Crystal record: Co6Mg3AlSi2 (Immm)

This crystal was derived from Co2FeSi (Fm-3m) by replacing Fe by Mg, then replacing 33.3% of the Si by Al in an ordered pattern.

Method
We optimised the atoms and lattice with plane-wave r2SCAN in our DFT code, keeping the symmetry. For comparison we relaxed it with the hybrid HSE06 (our DFT code) and PBEsol (our DFT code).

Computing times, on virtual CPUs of a shared AMD EPYC server
Method | k-points | One run
r2SCAN (our DFT code) | 8×8×8 | 2.2 min on 1 CPU
r2SCAN (VASP) | 8×8×8 | not given
PBEsol (our DFT code) | 8×8×8 | 77 s on 1 CPU
r2SCAN+rVV10 (our DFT code) | 8×8×8 | 68 s on 1 CPU
MS0 (VASP) | 8×8×8 | not given
HSE06 (our DFT code) | 8×8×8 | 63 s on 12 CPUs
One run is the wall time to compute the 12-atom cell from scratch, at fixed geometry with those k-points, plus any analysis of its bands, orbitals and charges, which differs between methods.

The properties listed below are for a state with no moment on Co. HSE06 tends to make a metal's bands too wide and its moments too large, so a GGA is often nearer to measurement. The density of states is a broadened average over interpolated bands, and can be 20% or more from the value at the Fermi level itself.

Properties
Property | Method and value
Formation energy (eV/atom) | r2SCAN gives −0.193, HSE06 gives −0.111, PBEsol gives −0.316
Volume per atom (Å³) | r2SCAN gives 11.47, HSE06 gives 11.33, PBEsol gives 11.46
Bulk modulus (GPa) | r2SCAN gives 175, HSE06 gives 179, PBEsol gives 171
Density of states within 0.4 eV of E_F (states/eV per atom) | r2SCAN gives 0.29, HSE06 gives 0.14, PBEsol gives 0.42

It has no band gap in r2SCAN, and the states at the Fermi level are mainly Co d. It has none in HSE06 either.

Stability
At 0 K, PBEsol finds no imaginary vibration at the zone centre. Its r2SCAN energy of mixing from Co2MgSi and Co2MgAl in the Fm-3m structure is −23 meV/atom.

Structure
The crystal is orthorhombic (Immm). Its primitive cell in POSCAR format:
Co6Mg3AlSi2
1.0
2.8413 -2.8413 0
0 0 5.6875
-5.6793 -2.838 -2.8437
Al Si Mg Co
1 2 3 6
Direct
0.6667 0.1667 0.3333
0.9994 0.4994 0.9987
0.334 0.834 0.6679
0.0033 0.0033 0.0067
0.33 0.33 0.66
0.6667 0.6667 0.3333
0.837 0.082 0.6739
0.1667 0.4272 0.3333
0.4964 0.7414 0.9927
0.4964 0.2514 0.9927
0.837 0.592 0.6739
0.1667 0.9062 0.3333